Relaxed structures: CaPbTi2O6

In CaPbTi2O6, every Ti atom was replaced by Zr, Sn or Hf. Each began in the structure of CaPbTi2O6, and the atoms and the lattice relaxed within its symmetry.

CaPbHf2O6 (P4/mmm), unstable to distortion according to a learned potential, relaxed in PBE:
{"group": "P4/mmm", "cell": {"a": 4.137, "c": 8.284}, "sites": [["Ca", "1a", 0, 0, 0], ["Hf", "2h", 0.5, 0.5, 0.2465], ["O", "1c", 0.5, 0.5, 0], ["O", "1d", 0.5, 0.5, 0.5], ["O", "4i", 0, 0.5, 0.2396], ["Pb", "1b", 0, 0, 0.5]]}
